Relaxed structures: Pb4Cd3S7

One point defect at a time was put into Pb4Cd3S7: Cd vacancy (site 3 of 3); Cd-on-Pb antisite (site 3 of 4); H interstitial. The perfect cell has 42 atoms. Its lattice was held, and the atoms relaxed.

Pb4Cd3S7 (Cm), relaxed in r2SCAN:
{"group": "Cm", "cell": {"a": 7.027, "b": 4.057, "c": 23.436, "beta": 95.74}, "sites": [["Cd", "2a", 0.144, 0, 0.4317], ["Cd", "2a", 0.2167, 0.5, 0.1502], ["Cd", "2a", 0.3536, 0.5, 0.5608], ["Pb", "2a", 0.0032, 0, 0.0092], ["Pb", "2a", 0.0671, 0.5, 0.7013], ["Pb", "2a", 0.285, 0, 0.8553], ["Pb", "2a", 0.4305, 0, 0.2913], ["S", "2a", 0.0711, 0, 0.2133], ["S", "2a", 0.1441, 0.5, 0.9323], ["S", "2a", 0.2079, 0, 0.6238], ["S", "2a", 0.2897, 0.5, 0.3689], ["S", "2a", 0.3623, 0, 0.0872], ["S", "2a", 0.4261, 0.5, 0.7784], ["S", "2a", 0.4989, 0, 0.4963]]}

Pb4Cd3S7 (Cm), relaxed in PBEsol:
{"group": "Cm", "cell": {"a": 6.955, "b": 4.016, "c": 23.117, "beta": 95.76}, "sites": [["Cd", "2a", 0.1464, 0, 0.4393], ["Cd", "2a", 0.2833, 0, 0.8496], ["Cd", "2a", 0.356, 0.5, 0.5684], ["Pb", "2a", 0.0695, 0.5, 0.7086], ["Pb", "2a", 0.2151, 0.5, 0.1447], ["Pb", "2a", 0.433, 0, 0.299], ["Pb", "2a", 0.4967, 0.5, 0.9906], ["S", "2a", 0.0009, 0.5, 0.5037], ["S", "2a", 0.074, 0, 0.2218], ["S", "2a", 0.1375, 0.5, 0.9123], ["S", "2a", 0.2103, 0, 0.6309], ["S", "2a", 0.2923, 0.5, 0.3766], ["S", "2a", 0.3559, 0, 0.0675], ["S", "2a", 0.429, 0.5, 0.7868]]}

A neutral Cd vacancy (site 3 of 3) in Pb4Cd3S7 (Cm), 42-atom cell, relaxed in r2SCAN:
41
Lattice="0 -7.0269 0 -6.0855 -3.5134 0 2.0285 -1.1711 -23.3183" pbc="T T T"
S -4.048 -9.387 -21.839
S -2.046 -5.846 -21.848
S 0.02 -2.341 -21.839
Pb -4.058 -7.042 -19.872
Pb -0.02 -7.016 -19.856
Pb -2.016 -3.505 -19.872
S -4.063 -4.681 -18.343
S -2.029 -8.199 -18.176
S 0 -4.684 -18.176
Pb -4.061 -9.405 -16.194
Pb -2.072 -5.831 -16.189
Pb 0.029 -2.321 -16.194
S -4.061 -7.163 -14.607
S -0.126 -6.954 -14.61
S -1.913 -3.442 -14.607
Cd -2.032 -8.196 -12.996
Cd -0.004 -4.683 -12.996
S -4.061 -9.189 -11.483
S -1.874 -5.945 -11.481
S -0.158 -2.429 -11.483
Cd 0.071 -7.068 -10.194
Cd -4.059 -6.947 -10.191
Cd -2.099 -3.552 -10.191
S -4.051 -4.688 -8.638
S -2.03 -8.2 -8.472
S 0.001 -4.682 -8.472
Pb -4.056 -9.337 -6.819
Pb -2 -5.872 -6.821
Pb -0.027 -2.359 -6.819
S -4.059 -7.047 -4.997
S -0.01 -7.021 -4.989
S -2.012 -3.502 -4.997
Cd -2.023 -8.2 -3.499
Cd -4.055 -4.686 -3.502
Cd 0.004 -4.688 -3.499
S -4.046 -9.377 -2.087
S -2.032 -5.854 -2.102
S 0.012 -2.348 -2.087
Pb -4.052 -7.028 -0.201
Pb 0.002 -7.028 -0.197
Pb -2.025 -3.517 -0.201

A neutral Cd vacancy (site 3 of 3) in Pb4Cd3S7 (Cm), 42-atom cell, relaxed in PBEsol:
41
Lattice="0 -6.9552 0 -6.0234 -3.4776 0 2.0078 -1.1592 -23.0006" pbc="T T T"
S -4.009 -9.284 -21.513
S -2.018 -5.79 -21.521
S 0.012 -2.319 -21.513
Pb -4.015 -6.967 -19.612
Pb -0.014 -6.947 -19.601
Pb -1.997 -3.472 -19.612
S -4.021 -4.634 -18.036
S -2.008 -8.116 -17.905
S 0.001 -4.636 -17.905
Pb -4.019 -9.308 -15.996
Pb -2.049 -5.772 -15.993
Pb 0.028 -2.298 -15.996
S -4.02 -7.074 -14.398
S -0.111 -6.891 -14.398
S -1.907 -3.415 -14.398
Cd -2.012 -8.113 -12.842
Cd -0.004 -4.634 -12.842
S -4.02 -9.105 -11.333
S -1.865 -5.879 -11.329
S -0.149 -2.399 -11.333
Cd 0.061 -6.99 -10.053
Cd -4.018 -6.885 -10.049
Cd -2.07 -3.51 -10.049
S -4.011 -4.64 -8.516
S -2.011 -8.118 -8.38
S 0.001 -4.633 -8.38
Pb -4.016 -9.248 -6.732
Pb -1.986 -5.809 -6.733
Pb -0.022 -2.331 -6.732
S -4.016 -6.97 -4.918
S -0.007 -6.951 -4.909
S -1.995 -3.47 -4.918
Cd -2.003 -8.117 -3.459
Cd -4.013 -4.638 -3.465
Cd 0.004 -4.64 -3.459
S -4.005 -9.281 -2.053
S -2.009 -5.795 -2.065
S 0.011 -2.324 -2.053
Pb -4.01 -6.957 -0.205
Pb 0.002 -6.956 -0.206
Pb -2.004 -3.481 -0.205

A neutral Cd-on-Pb antisite (site 3 of 4) in Pb4Cd3S7 (Cm), 42-atom cell, relaxed in r2SCAN:
42
Lattice="0 -7.0269 0 -6.0855 -3.5134 0 2.0285 -1.1711 -23.3183" pbc="T T T"
S -4.057 -9.366 -21.73
S -2.031 -5.857 -21.73
S 0.004 -2.344 -21.615
Pb -4.06 -7.025 -19.867
Pb 0.001 -7.034 -19.866
Pb -2.022 -3.511 -19.866
S -4.165 -4.746 -18.05
S -0.001 -4.56 -18.05
S -1.918 -8.262 -18.05
Pb -4.057 -9.369 -16.35
Pb -2.028 -5.856 -16.35
Cd 0 -2.343 -16.332
S 0 -7.161 -14.653
S -4.174 -6.959 -14.653
S -1.912 -3.447 -14.653
Cd -2.016 -8.205 -13.135
Cd -4.07 -4.692 -13.135
Cd 0 -4.67 -13.135
S -4.057 -9.367 -11.676
S -2.03 -5.856 -11.676
S -0.003 -2.34 -11.555
Cd -4.062 -7.024 -10.101
Cd 0 -7.031 -10.101
Cd -2.025 -3.512 -10.101
S -2.055 -8.183 -8.632
S -4.031 -4.67 -8.639
S 0 -4.715 -8.639
Pb -4.057 -9.369 -6.807
Pb -2.029 -5.856 -6.807
Pb -0.001 -2.342 -6.795
S -4.068 -7.021 -4.981
S -0.005 -7.049 -4.981
S -2.012 -3.498 -4.981
Cd -2.029 -8.198 -3.478
Cd -4.057 -4.685 -3.486
Cd 0 -4.684 -3.486
S -4.07 -9.377 -2.025
S -2.028 -5.84 -2.025
S 0.015 -2.351 -2.001
Pb -4.068 -7.021 -0.171
Pb 0.01 -7.022 -0.171
Pb -2.028 -3.524 -0.171

A neutral Cd-on-Pb antisite (site 3 of 4) in Pb4Cd3S7 (Cm), 42-atom cell, relaxed in PBEsol:
42
Lattice="0 -6.9552 0 -6.0234 -3.4776 0 2.0078 -1.1592 -23.0006" pbc="T T T"
S -4.015 -9.272 -21.425
S -2.009 -5.797 -21.425
S 0.003 -2.32 -21.343
Pb -4.009 -6.959 -19.598
Pb 0.001 -6.951 -19.598
Pb -2.011 -3.481 -19.598
S -1.903 -8.175 -17.8
S -4.119 -4.696 -17.8
S 0 -4.518 -17.8
Pb -4.016 -9.274 -16.12
Pb -2.008 -5.796 -16.12
Cd 0 -2.319 -16.11
S 0.001 -7.092 -14.443
S -4.133 -6.888 -14.443
S -1.889 -3.41 -14.443
Cd -2.003 -8.117 -12.955
Cd -4.021 -4.64 -12.954
Cd 0 -4.631 -12.954
S -4.017 -9.272 -11.51
S -2.01 -5.796 -11.51
S -0.003 -2.316 -11.396
Cd -4.022 -6.952 -9.964
Cd 0 -6.961 -9.963
Cd -2.003 -3.475 -9.963
S -2.033 -8.1 -8.519
S 0 -4.665 -8.523
S -3.991 -4.623 -8.523
Pb -4.016 -9.273 -6.713
Pb -2.008 -5.796 -6.713
Pb -0.001 -2.318 -6.72
S -0.004 -6.975 -4.907
S -4.026 -6.949 -4.907
S -1.993 -3.465 -4.907
Cd -2.008 -8.114 -3.437
Cd -4.016 -4.637 -3.445
Cd 0 -4.637 -3.445
S -4.025 -9.279 -2.005
S -2.007 -5.785 -2.005
S 0.01 -2.324 -1.985
Pb -4.019 -6.953 -0.176
Pb 0.003 -6.954 -0.176
Pb -2.008 -3.48 -0.176

A neutral H interstitial in Pb4Cd3S7 (Cm), 42-atom cell, relaxed in r2SCAN:
43
Lattice="0 -7.0269 0 -6.0855 -3.5134 0 2.0285 -1.1711 -23.3183" pbc="T T T"
S -4.079 -9.447 -21.85
S -2.076 -5.86 -21.789
S -0.031 -2.352 -21.836
Pb -4.154 -7.216 -20.256
Pb -0.151 -7.032 -20.075
Pb -1.99 -3.488 -19.99
H -3.558 -5.882 -18.17
S -4.082 -4.629 -18.15
S -2.073 -8.128 -18.138
S -0.008 -4.686 -18.136
Pb -0.079 -2.331 -16.357
Pb -4.012 -9.199 -16.252
Pb -1.851 -5.824 -16.182
S -4.064 -7.001 -14.515
S 0.02 -7.003 -14.501
S -2.017 -3.461 -14.5
Cd -2.013 -8.16 -13.011
Cd -4.032 -4.653 -13.023
Cd 0.028 -4.642 -13.007
S -4.036 -9.35 -11.552
S -2.012 -5.822 -11.568
S 0.033 -2.304 -11.554
Cd -4.048 -7.004 -10.059
Cd 0.012 -7.007 -10.059
Cd -2.021 -3.493 -10.06
S -2.028 -8.183 -8.616
S -4.055 -4.674 -8.6
S -0.004 -4.672 -8.617
Pb -4.059 -9.363 -6.832
Pb -2.033 -5.849 -6.832
Pb -0.003 -2.338 -6.832
S -4.068 -7.023 -5.023
S -0.006 -7.027 -5.013
S -2.046 -3.514 -5.025
Cd -2.044 -8.208 -3.597
Cd -4.073 -4.696 -3.595
Cd -0.017 -4.694 -3.597
S -4.068 -9.381 -2.109
S -2.048 -5.872 -2.109
S -0.024 -2.376 -2.117
Pb -4.089 -7.058 -0.341
Pb -0.033 -7.068 -0.341
Pb -2.074 -3.543 -0.341

A neutral H interstitial in Pb4Cd3S7 (Cm), 42-atom cell, relaxed in PBEsol:
43
Lattice="0 -6.9552 0 -6.0234 -3.4776 0 2.0078 -1.1592 -23.0006" pbc="T T T"
S -4.037 -9.357 -21.557
S -0.04 -2.313 -21.552
S -2.056 -5.785 -21.482
Pb -4.133 -7.131 -19.959
Pb -0.137 -6.955 -19.797
Pb -1.982 -3.438 -19.719
S -2.078 -8.005 -17.9
H -3.404 -5.862 -17.932
S -4.023 -4.619 -17.91
S -0.015 -4.645 -17.897
Pb -0.069 -2.311 -16.134
Pb -3.976 -9.136 -16.048
Pb -1.839 -5.764 -15.937
S -4.037 -6.928 -14.33
S 0.034 -6.95 -14.292
S -2.002 -3.42 -14.291
Cd -1.996 -8.079 -12.835
Cd -3.99 -4.613 -12.841
Cd 0.027 -4.6 -12.832
S -3.995 -9.254 -11.395
S -1.993 -5.768 -11.418
S 0.034 -2.285 -11.394
Cd -4.011 -6.936 -9.917
Cd 0.011 -6.939 -9.918
Cd -2.001 -3.457 -9.919
S -2.01 -8.097 -8.508
S -4.015 -4.626 -8.491
S -0.008 -4.627 -8.507
Pb -4.02 -9.266 -6.738
Pb -2.015 -5.789 -6.736
Pb -0.007 -2.313 -6.738
S -4.031 -6.949 -4.95
S -2.029 -3.476 -4.953
S -0.008 -6.953 -4.942
Cd -2.026 -8.119 -3.544
Cd -4.034 -4.644 -3.538
Cd -0.02 -4.644 -3.544
S -4.027 -9.277 -2.087
S -2.029 -5.807 -2.089
S -0.029 -2.347 -2.1
Pb -4.054 -6.972 -0.329
Pb -0.034 -6.991 -0.341
Pb -2.055 -3.499 -0.326
